Cubic Fe7Cu from first principles

This crystal was built from Fe (Fm-3m) by replacing 12.5% of the Fe by Co in an ordered pattern, then replacing Co by Cu.

r2SCAN: meta-GGA DFT (our DFT code), gave the structure
HSE06: hybrid DFT (our DFT code), relaxed for itself
SevenNet-l3i5: machine-learned potential, relaxed for itself

Computing times, on virtual CPUs of a shared Intel Xeon server
Method | k-points | One run
r2SCAN (our DFT code) | 9×9×9 | 2.9 min on 1 CPU
r2SCAN (GPAW) | 9×9×9 | not given
OFR2 (VASP) | 9×9×9 | not given
r2SCAN+rVV10 (our DFT code) | 9×9×9 | 86 s on 1 CPU
HSE06 (our DFT code) | 7×7×7 | 1.7 min on 12 CPUs
HSE12s (our DFT code) | 7×7×7 | 1.9 min on 12 CPUs
SevenNet-l3i5 | n/a | 1.2 s on 1 CPU
PBEsol+DMFT (w2dynamics) | 14×14×14 | not given
One run is the wall time to compute the 8-atom cell from scratch, at fixed geometry with those k-points, plus any analysis of its bands, orbitals and charges, which differs between methods. DMFT's k-points and times are for primitive cells, which can have fewer atoms, and one run covers its bands and all the iterations of its loop.

A machine-learned potential finds that this structure, once disturbed, distorts and gains at least 61 meV per atom. r2SCAN tends to overstate a metal's moments. HSE06 tends to make a metal's bands too wide and its moments too large, so a GGA is often nearer to measurement. The density of states is a broadened average over interpolated bands, and can be 20% or more from the value at the Fermi level itself. The spins were started parallel, and another order may lie lower. A review of the runs doubts the density of states from r2SCAN (our DFT code) and r2SCAN+rVV10 (our DFT code), as the average over energy may be far from the value at the Fermi level itself, and can even change the other way.

Formation energy (eV/atom): r2SCAN gives 0.110, HSE06 gives 0.061, SevenNet-l3i5 gives 0.066
Spin moment per atom (μB): r2SCAN gives 2.42, HSE06 gives 2.67
Volume per atom (Å³): r2SCAN gives 11.98, HSE06 gives 12.74, SevenNet-l3i5 gives 11.94
Bulk modulus (GPa): SevenNet-l3i5 gives 105
Density of states at E_F (states/eV per atom): r2SCAN gives 0.84, HSE06 gives 0.54

It has no band gap in r2SCAN, and the states at the Fermi level are mainly Fe d. It has none in HSE06 or HSE12s either. rVV10 in the program VASP disagrees on the density of states at E_F, giving 1.30 states/eV per atom. Dynamical mean-field theory (PBEsol+DMFT in w2dynamics; U = 9.4 eV and J = 0.98 eV on Cu d; U = 6.6 eV and J = 0.82 eV on Fe d) describes the paramagnet at 600 K. Such results depend on U and J. The paramagnet is a metal whose quasiparticles are damped, so its mass enhancement is rough. It has a mass enhancement of 4.8 and unscreened d moments of up to 1.9 μB.

At 0 K, SevenNet-l3i5 finds no imaginary vibration in a supercell of 64 atoms. In r2SCAN it is unstable against its elements.

The crystal is cubic (Fm-3m). Its primitive cell in extended XYZ format, in Å:
8
Lattice="0 3.6323 3.6323 3.6323 0 3.6323 3.6323 3.6323 0" pbc="T T T"
Cu 0 0 0
Fe 1.816 1.816 0
Fe 1.816 0 1.816
Fe 3.632 1.816 1.816
Fe 0 1.816 1.816
Fe 1.816 3.632 1.816
Fe 1.816 1.816 3.632
Fe 3.632 3.632 3.632